Orthorhombic InAlGaN3 from first principles

This crystal was modelled from InGa2N3 (Pmn21; itself made from GaN by substitution) by replacing 50% of the Ga by Al in an ordered pattern.

How was it computed?
The geometry is from HSE06 (VASP, 520 eV cutoff) under symmetry constraints. Values from r2SCAN (VASP) and the machine-learned potential PET-MAD-S 1.6+D3(BJ) follow a separate relaxation.

Computing times, on virtual CPUs of a shared Intel Xeon server
Method | k-points | One run
HSE06 (VASP) | 4×2×3 | 5.4 min on 16 CPUs
r2SCAN (VASP) | 8×3×6 | 3.4 min on 2 CPUs
mBJ (VASP) | 8×3×6 | 2.8 min on 2 CPUs
SCAN+rVV10 (VASP) | 8×3×6 | 3.7 min on 2 CPUs
PBE0 (VASP) | 5×2×3 | 3.5 min on 16 CPUs
PET-MAD-S 1.6+D3(BJ) | n/a | under 1 s on 1 CPU
One run is the wall time to compute the 12-atom cell from scratch, at fixed geometry with those k-points, plus any analysis of its bands, orbitals and charges, which differs between methods. Semilocal runs correct the energies, forces and stresses of HSE06 (VASP) for a coarse k-mesh, and a single run's time leaves them out.

The HSE06 k-mesh is coarse, which can put its gap about 0.1 eV off.

What does the calculation predict?
Property | HSE06 | r2SCAN | PET-MAD-S 1.6+D3(BJ)
Band gap (eV) | 2.28 | 1.47 | n/a
Formation energy (eV/atom) | −0.651 | −0.775 | −0.806
Volume per atom (Å³) | 12.24 | 12.31 | 12.18
Bulk modulus (GPa) | n/a | n/a | 180
Harmonic-mean electron mass (m_e) | n/a | 0.185 | n/a
Harmonic-mean hole mass (m_e) | n/a | 0.65 | n/a

In HSE06 the gap is nearly direct; the valence edge is mainly N p; the conduction edge is mainly N s and In s. PBE0 typically makes a semiconductor's gap 0.5 eV too wide. The hybrid PBE0 in the program VASP disagrees on the band gap, giving 2.93 eV.

What is known of its stability?
At 0 K, PET-MAD-S 1.6+D3(BJ) finds no imaginary vibration in a supercell of 48 atoms. Its HSE06 energy of mixing from InGa2N3 and InAl2N3 in the Pmn21 structure is −8 meV/atom.

Where are the atoms?
Orthorhombic, Pmn21 (No. 31), with a = 3.248 Å, b = 9.879 Å, c = 4.576 Å
N 2a (0, 0.230, 0.722), 2a (0, 0.601, 0.793), 2a (0, 0.916, 0.744)
Al 2a (0, 0.764, 0.999)
Ga 2a (0, 0.078, 0.996)
In 2a (0, 0.406, 0.997)